Relaxed structures: Sc2O3

In Sc2O3, one O atom in 27 (site 3 of 5) was replaced by P or Se. All runs used one cell of 45 atoms, in which the atoms and the lattice relaxed.

Sc2O3 (C2/m), relaxed in r2SCAN+rVV10:
{"group": "C2/m", "cell": {"a": 13.196, "b": 3.186, "c": 7.98, "beta": 100.56}, "sites": [["O", "2a", 0, 0, 0], ["O", "4i", 0.0326, 0, 0.6582], ["O", "4i", 0.1261, 0.5, 0.2794], ["O", "4i", 0.1737, 0.5, 0.9649], ["O", "4i", 0.209, 0.5, 0.6217], ["Sc", "4i", 0.0313, 0.5, 0.8158], ["Sc", "4i", 0.1357, 0, 0.4863], ["Sc", "4i", 0.1915, 0, 0.1366]]}

Sc2O3 (C2/m), relaxed in r2SCAN0:
{"group": "C2/m", "cell": {"a": 13.176, "b": 3.182, "c": 7.962, "beta": 100.55}, "sites": [["O", "2a", 0, 0, 0], ["O", "4i", 0.0333, 0, 0.6587], ["O", "4i", 0.1256, 0.5, 0.2796], ["O", "4i", 0.1737, 0.5, 0.9654], ["O", "4i", 0.2097, 0.5, 0.6214], ["Sc", "4i", 0.0314, 0.5, 0.8159], ["Sc", "4i", 0.1361, 0, 0.4868], ["Sc", "4i", 0.1915, 0, 0.1365]]}

P substituting for O (site 3 of 5) in Sc2O3 (C2/m), 1 in 27, spin-polarized, relaxed in HSE06 (doubtful: the result may have an error that comes from the set-up or the analysis):
45
Lattice="-1.4468 0 7.9128 6.7272 -4.7983 0.0386 6.7272 4.7983 0.0386" pbc="T T T"
O 6.798 -1.599 0.075
O 11.027 -1.599 0.251
O 4.346 -0.011 0.302
O 11.073 1.611 0.34
Sc 8.835 -1.599 0.837
Sc 2.435 0.019 1.148
Sc 9.163 1.581 1.186
Sc 6.02 -3.218 1.519
Sc 6.02 0.019 1.519
Sc 6.04 3.199 1.503
O 7.95 -3.257 2.22
O 7.95 0.058 2.22
O 8.012 3.199 2.259
O 5.787 -1.599 2.762
P 10.244 -1.599 2.762
O 12.603 0.03 2.825
O 5.876 1.57 2.786
O 3.385 -0.034 3.052
O 10.112 1.633 3.09
Sc 7.75 -1.599 3.928
Sc 1.16 0.016 3.866
Sc 7.887 1.583 3.904
Sc 4.115 -1.599 4.098
Sc 11.066 0.126 4.24
Sc 4.339 1.474 4.201
O 1.924 -1.599 4.941
O 8.649 -0.032 4.94
O 1.922 1.631 4.902
O 6.203 -1.599 5.3
O -0.476 0.009 5.259
O 6.251 1.591 5.298
O 4.038 3.199 5.734
O 3.99 -3.181 5.758
O 3.99 -0.017 5.758
Sc 5.926 -3.223 6.521
Sc 5.926 0.024 6.521
Sc 5.944 3.199 6.555
Sc 2.881 1.607 6.842
Sc 2.812 -1.599 6.861
Sc 9.608 -0.008 6.881
O 7.639 0.081 7.617
O 0.911 1.518 7.578
O 0.917 -1.599 7.693
O 5.199 1.613 7.941
O 11.926 -0.014 7.979

P substituting for O (site 3 of 5) in Sc2O3 (C2/m), 1 in 27, spin-polarized, relaxed in PBEsol (doubtful: the result may have an error that comes from the set-up or the analysis):
45
Lattice="-1.4243 0 7.8852 6.6833 -4.7787 0.0495 6.6833 4.7787 0.0495" pbc="T T T"
O 6.735 -1.593 0.081
O 10.951 -1.593 0.282
O 4.314 -0.008 0.312
O 10.998 1.601 0.361
Sc 8.774 -1.593 0.845
Sc 2.417 0.02 1.149
Sc 9.101 1.573 1.198
Sc 5.972 -3.204 1.529
Sc 5.972 0.018 1.529
Sc 5.993 3.186 1.518
O 7.909 -3.233 2.225
O 7.909 0.047 2.225
O 7.972 3.186 2.27
P 10.196 -1.593 2.75
O 5.76 -1.593 2.767
O 5.856 1.563 2.801
O 12.54 0.03 2.85
O 3.375 -0.031 3.044
O 10.058 1.624 3.093
Sc 1.157 0.013 3.85
Sc 7.715 -1.593 3.902
Sc 7.84 1.58 3.899
Sc 4.107 -1.593 4.102
Sc 4.306 1.475 4.204
Sc 10.99 0.118 4.253
O 1.914 -1.593 4.933
O 8.619 -0.036 4.926
O 1.936 1.628 4.877
O -0.465 0.008 5.242
O 6.163 -1.593 5.281
O 6.218 1.585 5.292
O 3.96 -3.166 5.749
O 3.96 -0.02 5.749
O 4.013 3.186 5.726
Sc 5.893 -3.208 6.508
Sc 5.893 0.022 6.508
Sc 5.922 3.186 6.546
Sc 2.812 -1.593 6.846
Sc 2.878 1.598 6.825
Sc 9.561 -0.005 6.875
O 0.92 1.509 7.546
O 7.603 0.083 7.595
O 0.924 -1.593 7.672
O 5.175 1.605 7.927
O 11.858 -0.012 7.977

P substituting for O (site 3 of 5) in Sc2O3 (C2/m), 1 in 27, spin-polarized, relaxed in r2SCAN (doubtful: the result may have an error that comes from the set-up or the analysis):
45
Lattice="-1.4444 0 7.9277 6.7307 -4.8019 0.0414 6.7307 4.8019 0.0414" pbc="T T T"
O 6.791 -1.601 0.076
O 11.036 -1.601 0.252
O 4.346 -0.009 0.309
O 11.077 1.609 0.351
Sc 8.844 -1.601 0.842
Sc 2.433 0.018 1.151
Sc 9.164 1.583 1.192
Sc 6.019 -3.219 1.525
Sc 6.019 0.018 1.525
Sc 6.041 3.201 1.505
O 7.957 -3.252 2.227
O 7.957 0.051 2.227
O 8.019 3.201 2.266
O 5.791 -1.601 2.772
P 10.256 -1.601 2.769
O 12.615 0.029 2.839
O 5.884 1.572 2.798
O 3.389 -0.034 3.059
O 10.119 1.635 3.101
Sc 7.754 -1.601 3.929
Sc 1.159 0.014 3.871
Sc 7.89 1.586 3.912
Sc 4.125 -1.601 4.113
Sc 4.338 1.477 4.215
Sc 11.069 0.123 4.257
O 8.661 -0.033 4.949
O 1.93 1.634 4.908
O 1.921 -1.601 4.955
O 6.205 -1.601 5.308
O -0.472 0.011 5.269
O 6.258 1.59 5.311
O 4.043 3.201 5.748
O 3.988 -3.182 5.775
O 3.988 -0.02 5.775
Sc 5.93 -3.225 6.538
Sc 5.93 0.023 6.538
Sc 5.957 3.201 6.568
Sc 2.822 -1.601 6.878
Sc 9.616 -0.006 6.895
Sc 2.886 1.607 6.853
O 7.647 0.082 7.63
O 0.916 1.518 7.589
O 0.923 -1.601 7.706
O 11.941 -0.013 8.003
O 5.21 1.613 7.962

P substituting for O (site 3 of 5) in Sc2O3 (C2/m), 1 in 27, spin-polarized, relaxed in r2SCAN+rVV10 (doubtful: the result may have an error that comes from the set-up or the analysis):
45
Lattice="-1.4346 0 7.9113 6.7069 -4.7911 0.0452 6.7069 4.7911 0.0452" pbc="T T T"
O 6.756 -1.597 0.077
O 10.997 -1.597 0.263
O 4.33 -0.006 0.313
O 11.036 1.603 0.358
Sc 8.809 -1.597 0.847
Sc 2.421 0.019 1.149
Sc 9.128 1.578 1.194
Sc 5.991 -3.212 1.528
Sc 5.991 0.018 1.528
Sc 6.019 3.194 1.506
O 7.931 -3.239 2.227
O 7.931 0.045 2.227
O 7.996 3.194 2.268
O 5.771 -1.597 2.772
P 10.226 -1.597 2.763
O 12.577 0.028 2.846
O 5.871 1.569 2.801
O 3.381 -0.033 3.052
O 10.087 1.63 3.098
Sc 7.73 -1.597 3.918
Sc 1.158 0.014 3.863
Sc 7.865 1.583 3.908
Sc 4.115 -1.597 4.111
Sc 4.323 1.476 4.212
Sc 11.03 0.121 4.257
O 1.916 -1.597 4.949
O 8.638 -0.035 4.943
O 1.932 1.632 4.898
O 6.182 -1.597 5.297
O -0.466 0.011 5.258
O 6.241 1.586 5.303
O 4.032 3.194 5.739
O 3.974 -3.174 5.767
O 3.974 -0.02 5.767
Sc 5.912 -3.216 6.529
Sc 5.912 0.022 6.529
Sc 5.946 3.194 6.557
Sc 2.881 1.603 6.84
Sc 2.822 -1.597 6.868
Sc 9.588 -0.006 6.886
O 7.624 0.081 7.616
O 0.917 1.516 7.571
O 0.925 -1.597 7.692
O 11.906 -0.012 7.997
O 5.199 1.609 7.951

P substituting for O (site 3 of 5) in Sc2O3 (C2/m), 1 in 27, spin-polarized, relaxed in r2SCAN0 (doubtful: the result may have an error that comes from the set-up or the analysis):
45
Lattice="-1.4382 0 7.8958 6.6989 -4.786 0.0406 6.6989 4.786 0.0406" pbc="T T T"
O 6.759 -1.595 0.074
O 10.984 -1.595 0.251
O 4.326 -0.008 0.304
O 11.025 1.604 0.345
Sc 8.799 -1.595 0.843
Sc 2.419 0.019 1.144
Sc 9.118 1.577 1.185
Sc 5.988 -3.21 1.518
Sc 5.988 0.019 1.518
Sc 6.014 3.191 1.498
O 7.916 -3.24 2.216
O 7.916 0.049 2.216
O 7.981 3.191 2.256
O 5.76 -1.595 2.759
P 10.204 -1.595 2.763
O 12.556 0.029 2.825
O 5.857 1.566 2.785
O 3.369 -0.033 3.047
O 10.068 1.629 3.087
Sc 7.714 -1.595 3.914
Sc 1.156 0.016 3.855
Sc 7.855 1.579 3.896
Sc 4.1 -1.595 4.096
Sc 11.019 0.126 4.237
Sc 4.32 1.47 4.196
O 1.918 -1.595 4.933
O 8.618 -0.033 4.932
O 1.919 1.628 4.891
O -0.471 0.011 5.248
O 6.172 -1.595 5.287
O 6.228 1.584 5.288
O 3.973 -3.173 5.75
O 3.973 -0.018 5.75
O 4.026 3.191 5.724
Sc 5.904 -3.214 6.511
Sc 5.904 0.023 6.511
Sc 5.93 3.191 6.54
Sc 2.811 -1.595 6.85
Sc 2.872 1.604 6.825
Sc 9.571 -0.009 6.866
O 7.609 0.079 7.603
O 0.91 1.516 7.562
O 0.918 -1.595 7.676
O 5.187 1.608 7.929
O 11.886 -0.012 7.97

Se substituting for O (site 3 of 5) in Sc2O3 (C2/m), 1 in 27, relaxed in HSE06:
45
Lattice="-1.4405 0 7.9534 6.6972 -4.8125 0.0384 6.6972 4.8125 0.0384" pbc="T T T"
O 6.594 1.625 0.038
O 6.792 -1.604 0.067
O 10.957 -1.604 0.146
O 13.291 -0.021 0.076
O 4.329 -0.022 0.301
O 11.026 1.626 0.339
Sc 8.81 -1.604 0.806
Sc 2.409 0.003 1.151
Sc 9.106 1.601 1.19
Sc 6.005 -3.23 1.531
Sc 6.005 0.022 1.531
Sc 5.938 3.208 1.533
O 7.945 -3.27 2.204
O 7.945 0.061 2.204
O 7.965 3.208 2.257
O 5.782 -1.604 2.773
Se 10.198 -1.604 2.805
O 5.879 1.549 2.83
O 12.576 0.056 2.868
O 3.382 -0.022 3.07
O 10.079 1.626 3.108
Sc 1.149 0.014 3.884
Sc 7.846 1.59 3.922
Sc 7.749 -1.604 3.955
Sc 4.099 -1.604 4.106
Sc 11.039 0.143 4.3
Sc 4.342 1.461 4.262
O 1.925 -1.604 4.952
O 8.575 -0.007 4.99
O 1.878 1.612 4.952
O 6.172 -1.604 5.328
O -0.484 0.003 5.304
O 6.213 1.601 5.342
O 4.031 3.208 5.713
O 3.979 -3.193 5.779
O 3.979 -0.015 5.779
Sc 5.91 -3.228 6.548
Sc 5.91 0.019 6.548
Sc 5.888 3.208 6.616
Sc 2.795 -1.604 6.895
Sc 9.552 0.005 6.905
Sc 2.855 1.6 6.867
O 0.9 1.508 7.627
O 0.909 -1.604 7.721
O 7.597 0.096 7.665

Se substituting for O (site 3 of 5) in Sc2O3 (C2/m), 1 in 27, relaxed in PBEsol:
45
Lattice="-1.4222 0 7.926 6.6584 -4.7918 0.0466 6.6584 4.7918 0.0466" pbc="T T T"
O 6.736 -1.597 0.071
O 13.216 -0.02 0.097
O 6.558 1.618 0.05
O 10.891 -1.597 0.169
O 4.302 -0.017 0.308
O 10.961 1.614 0.355
Sc 8.757 -1.597 0.815
Sc 2.393 0.003 1.15
Sc 9.051 1.594 1.196
Sc 5.962 -3.217 1.54
Sc 5.962 0.022 1.54
Sc 5.904 3.195 1.534
O 7.907 -3.242 2.209
O 7.907 0.047 2.209
O 7.93 3.195 2.262
O 5.756 -1.597 2.777
Se 10.152 -1.597 2.799
O 5.858 1.546 2.838
O 12.516 0.051 2.884
O 3.371 -0.018 3.059
O 10.03 1.615 3.106
Sc 7.705 -1.597 3.927
Sc 1.147 0.013 3.867
Sc 7.806 1.584 3.914
Sc 4.089 -1.597 4.108
Sc 10.973 0.138 4.311
Sc 4.315 1.459 4.264
O 1.917 -1.597 4.94
O 1.886 1.609 4.93
O 8.545 -0.012 4.976
O 6.132 -1.597 5.307
O -0.473 0.004 5.286
O 6.186 1.594 5.333
O 4.008 3.195 5.702
O 3.951 -3.176 5.768
O 3.951 -0.018 5.768
Sc 5.879 -3.211 6.535
Sc 5.879 0.016 6.535
Sc 5.869 3.195 6.601
Sc 2.848 1.592 6.847
Sc 2.797 -1.597 6.877
Sc 9.506 0.005 6.893
O 7.563 0.099 7.644
O 0.905 1.498 7.597
O 0.917 -1.597 7.697

Se substituting for O (site 3 of 5) in Sc2O3 (C2/m), 1 in 27, relaxed in r2SCAN:
45
Lattice="-1.4372 0 7.9647 6.7044 -4.8154 0.0425 6.7044 4.8154 0.0425" pbc="T T T"
O 6.605 1.626 0.045
O 6.79 -1.605 0.069
O 13.309 -0.021 0.088
O 10.97 -1.605 0.153
O 4.332 -0.018 0.308
O 11.036 1.623 0.35
Sc 8.819 -1.605 0.815
Sc 2.409 0.003 1.154
Sc 9.113 1.602 1.197
Sc 6.007 -3.231 1.538
Sc 6.007 0.021 1.538
Sc 5.945 3.21 1.536
O 7.955 -3.263 2.212
O 7.955 0.053 2.212
O 7.977 3.21 2.266
O 5.789 -1.605 2.784
Se 10.217 -1.605 2.811
O 5.891 1.549 2.842
O 12.596 0.056 2.885
O 3.388 -0.022 3.075
O 10.093 1.627 3.118
Sc 1.151 0.013 3.889
Sc 7.856 1.592 3.931
Sc 7.756 -1.605 3.952
Sc 4.112 -1.605 4.12
Sc 11.051 0.141 4.317
Sc 4.346 1.464 4.275
O 1.927 -1.605 4.964
O 8.592 -0.01 4.999
O 1.888 1.615 4.957
O 6.179 -1.605 5.334
O -0.478 0.004 5.312
O 6.226 1.601 5.355
O 4.038 3.21 5.726
O 3.982 -3.193 5.793
O 3.982 -0.017 5.793
Sc 5.919 -3.228 6.563
Sc 5.919 0.018 6.563
Sc 5.904 3.21 6.628
Sc 2.808 -1.605 6.908
Sc 9.566 0.005 6.919
Sc 2.862 1.6 6.876
O 0.905 1.508 7.635
O 0.916 -1.605 7.732
O 7.61 0.097 7.678

Se substituting for O (site 3 of 5) in Sc2O3 (C2/m), 1 in 27, relaxed in r2SCAN+rVV10:
45
Lattice="-1.4274 0 7.9488 6.6801 -4.8042 0.0463 6.6801 4.8042 0.0463" pbc="T T T"
O 6.754 -1.601 0.07
O 13.265 -0.019 0.097
O 6.585 1.621 0.051
O 10.932 -1.601 0.163
O 4.315 -0.016 0.311
O 10.995 1.617 0.358
Sc 8.785 -1.601 0.821
Sc 2.396 0.003 1.152
Sc 9.076 1.598 1.199
Sc 5.979 -3.224 1.541
Sc 5.979 0.021 1.541
Sc 5.923 3.203 1.535
O 7.927 -3.249 2.214
O 7.927 0.046 2.214
O 7.952 3.203 2.268
O 5.768 -1.601 2.784
Se 10.185 -1.601 2.809
O 5.874 1.547 2.844
O 12.555 0.055 2.89
O 3.379 -0.02 3.068
O 10.059 1.621 3.115
Sc 7.729 -1.601 3.941
Sc 1.15 0.013 3.881
Sc 7.83 1.589 3.927
Sc 4.101 -1.601 4.119
Sc 11.009 0.14 4.317
Sc 4.329 1.462 4.271
O 1.889 1.612 4.948
O 1.922 -1.601 4.958
O 8.57 -0.011 4.994
O 6.157 -1.601 5.323
O -0.471 0.004 5.301
O 6.209 1.597 5.347
O 4.026 3.203 5.718
O 3.968 -3.184 5.785
O 3.968 -0.019 5.785
Sc 5.902 -3.22 6.554
Sc 5.902 0.017 6.554
Sc 5.893 3.203 6.617
Sc 2.809 -1.601 6.898
Sc 9.537 0.005 6.91
Sc 2.857 1.597 6.864
O 0.907 1.505 7.619
O 0.919 -1.601 7.717
O 7.587 0.096 7.665

Se substituting for O (site 3 of 5) in Sc2O3 (C2/m), 1 in 27, relaxed in r2SCAN0:
45
Lattice="-1.4292 0 7.934 6.6689 -4.7997 0.0426 6.6689 4.7997 0.0426" pbc="T T T"
O 6.574 1.618 0.045
O 6.753 -1.6 0.067
O 13.242 -0.019 0.087
O 10.914 -1.6 0.154
O 4.309 -0.018 0.305
O 10.978 1.618 0.347
Sc 8.772 -1.6 0.817
Sc 2.392 0.004 1.148
Sc 9.061 1.596 1.191
Sc 5.973 -3.221 1.531
Sc 5.973 0.021 1.531
Sc 5.913 3.2 1.532
O 7.911 -3.25 2.204
O 7.911 0.05 2.204
O 7.933 3.2 2.258
O 5.754 -1.6 2.772
Se 10.162 -1.6 2.804
O 5.859 1.543 2.83
O 12.528 0.057 2.872
O 3.365 -0.021 3.065
O 10.034 1.621 3.107
Sc 7.716 -1.6 3.939
Sc 1.147 0.014 3.874
Sc 7.816 1.586 3.917
Sc 4.086 -1.6 4.105
Sc 10.99 0.143 4.298
Sc 4.321 1.457 4.256
O 1.921 -1.6 4.945
O 1.88 1.608 4.94
O 8.549 -0.008 4.983
O 6.147 -1.6 5.314
O -0.477 0.004 5.29
O 6.192 1.596 5.333
O 4.019 3.2 5.707
O 3.965 -3.183 5.77
O 3.965 -0.017 5.77
Sc 5.892 -3.218 6.537
Sc 5.892 0.018 6.537
Sc 5.877 3.2 6.6
Sc 2.796 -1.6 6.882
Sc 9.518 0.004 6.893
Sc 2.849 1.596 6.851
O 0.901 1.507 7.609
O 0.911 -1.6 7.704
O 7.57 0.093 7.652
